EuY2Se4 (Pnma)

The starting structure is Materials Project mp-1193787.

VASP relaxed the atoms and the lattice in PBE+U, with PBE PAW potentials (Se, Y_sv, Eu), a 520 eV cutoff, Gaussian smearing of 0.05 eV, U = 6 eV on Eu f and 2×6×2 k-points along the computed cell's own vectors. The spins are collinear and spin–orbit coupling is left out, so no moment has an orbital part. An atom's moment is the part within a sphere round it, so the atoms' moments needn't add up to the cell's. In a test, a search of spin orders like the one below ended with antiparallel spins for three in four known antiferromagnets, and with parallel ones for seven in eight ferromagnets.

Computing times, on virtual CPUs of a shared server
Method | k-points | Work | Runs | Total CPU time
PBE+U (VASP) | 2×6×2 | 1 cell of 28 atoms, relaxed | 4 | 18 h
A total includes any relaxation, mostly from another method's geometry, and further runs for band edges, spin states, other properties or references, whose cells and meshes can differ.

The PBE+U formation energy is against the pure elements, each relaxed by the same method. It includes the fitted corrections of Wang et al. (2021) that the Materials Project uses: −0.472 eV for each Se. In a test on known compounds, such values lay typically 0.05 eV per atom from measured enthalpies, and over 0.18 in one case of ten. It doesn't show whether the crystal is stable against other compounds.

The crystal is orthorhombic (Pnma). Its 28-atom cell in POSCAR format:
EuY2Se4
1.0
12.5871 0 0
0 4.1463 0
0 0 14.9848
Se Y Eu
16 8 4
Direct
0.2055 0.25 0.8258
0.7055 0.25 0.6742
0.7945 0.75 0.1742
0.2945 0.75 0.3258
0.1309 0.25 0.5304
0.6309 0.25 0.9696
0.8691 0.75 0.4696
0.3691 0.75 0.0304
0.0267 0.25 0.2845
0.5267 0.25 0.2155
0.9733 0.75 0.7155
0.4733 0.75 0.7845
0.4095 0.25 0.578
0.9095 0.25 0.922
0.5905 0.75 0.422
0.0905 0.75 0.078
0.4367 0.25 0.3893
0.9367 0.25 0.1107
0.5633 0.75 0.6107
0.0633 0.75 0.8893
0.4172 0.25 0.9019
0.9172 0.25 0.5981
0.5828 0.75 0.0981
0.0828 0.75 0.4019
0.7597 0.25 0.3347
0.2597 0.25 0.1653
0.2403 0.75 0.6653
0.7403 0.75 0.8347

Spin moments in μB, in the same order of atoms:
PBE+U: −0.01 −0.01 −0.01 −0.01 −0.01 −0.01 −0.01 −0.01 −0.01 −0.01 −0.01 −0.01 −0.01 −0.01 −0.01 −0.01 0.00 0.00 0.00 0.00 0.00 0.00 0.00 0.00 6.74 6.74 6.74 6.74

Net spin moment of the 28-atom cell: PBE+U gives 28.00 μB
Formation energy: PBE+U gives −2.232 eV/atom
Volume: PBE+U gives 27.93 Å³ per atom

In PBE+U the state given has parallel spins, and a gap at the computed k-points. Its spins started with sizes of 7 μB on Eu. The crystal was first relaxed from a start with parallel spins, and two other patterns of signs were then tried at that geometry. The first state is the one given. The nearest other had antiparallel spins that cancel, and lay within 1 meV per atom of Eu of it, above or below. So small a difference leaves the true order open. The relaxation kept the symmetry of the atoms and their starting spins. Any distortions of under 0.02 Å were then averaged out.